Crystal record: ZnCdSbN3 (Cm)

ZnCdSbN3 was derived from Zn2TaN3 (Cmc21) by making a 2 + 2 superlattice of Zn and Cd (001) planes ({0001} on the underlying hexagonal axes), then replacing Ta by Sb.

How was it computed?
We optimised the atoms and lattice with plane-wave r2SCAN in VASP, keeping the symmetry. We then ran the hybrid HSE06 (VASP) on the result.

Computing times, on virtual CPUs of a shared Intel Xeon server
Method | k-points | One run
r2SCAN (VASP) | 4×4×2 | 5.5 min on 16 CPUs
r2SCAN-L (VASP) | 4×4×2 | 4.2 min on 8 CPUs
LAK (VASP) | 4×4×2 | 9.3 min on 8 CPUs
B3PW91 (VASP) | 3×3×1 | 5.3 min on 16 CPUs
HSE06 (VASP) | 3×3×1 | 5.2 min on 16 CPUs
One run is the wall time to compute the 24-atom cell from scratch, at fixed geometry with those k-points, plus any analysis of its bands, orbitals and charges, which differs between methods.

Spin-orbit coupling is left out of the properties listed below, though the crystal holds Sb. Optical values are for the mean permittivity over polarisations, from direct transitions, broadened by 0.1 eV or more, and lack excitons, local fields and phonons. They have a k-mesh of their own (6×6×4), which can leave them a few per cent off. For HSE06 they come from the transitions of r2SCAN, all moved by the difference between the direct gaps, which can jump by a few tenths of an eV where that gap changes its k-point or its bands. The onset of absorption is not the band gap. In tests on known crystals, it was typically 23% too low in PBEsol and 8% too low in r2SCAN, but 9% too high with the hybrid HSE06. A review of the runs doubts the onset of strong absorption (10 per μm) from HSE06 (VASP), as the result may have an error that comes from the set-up or the analysis.

Where are the atoms?
data_ZnCdSbN3
_symmetry_space_group_name_H-M 'Cm'
_symmetry_Int_Tables_number 8
_cell_length_a 5.988
_cell_length_b 10.377
_cell_length_c 11.164
_cell_angle_alpha 90
_cell_angle_beta 90.29
_cell_angle_gamma 90
loop_
_atom_site_label
_atom_site_fract_x
_atom_site_fract_y
_atom_site_fract_z
N1 0.6482 0 0.067
N2 0.646 0 0.5828
N3 0.3557 0 0.3155
N4 0.3512 0 0.8315
N5 0.3333 0.3374 0.2922
N6 0.3135 0.3449 0.8268
N7 0.1683 0.1624 0.0609
N8 0.1885 0.155 0.5567
Cd1 0.3415 0.3342 0.4936
Zn1 0.3354 0.3275 0.0066
Zn2 0.1631 0.1733 0.2435
Cd2 0.1547 0.1694 0.7543
Sb1 0.6772 0 0.248
Sb2 0.6649 0 0.7672
Sb3 0.3207 0 0.0113
Sb4 0.3396 0 0.502

What is known of its stability?
At 0 K, the machine-learned potential SevenNet-0+D3(BJ) finds no imaginary vibration at the zone centre. In r2SCAN it is unstable against its elements.

What does the calculation predict?
Property | Method and value
Band gap (eV) | r2SCAN gives 0.27, HSE06 gives 1.04
Formation energy (eV/atom) | r2SCAN gives 0.164
Volume per atom (Å³) | r2SCAN gives 14.45
Onset of strong absorption (10 per μm), in eV | r2SCAN gives 2.06, HSE06 gives 2.28

The r2SCAN gap is so narrow that the bands may be crossed or inverted. Rev-vdW-DF2 in the program Quantum ESPRESSO disagrees on the band gap, giving 0.00 eV. PBEsol in the program VASP disagrees on the band gap, giving 0.00 eV.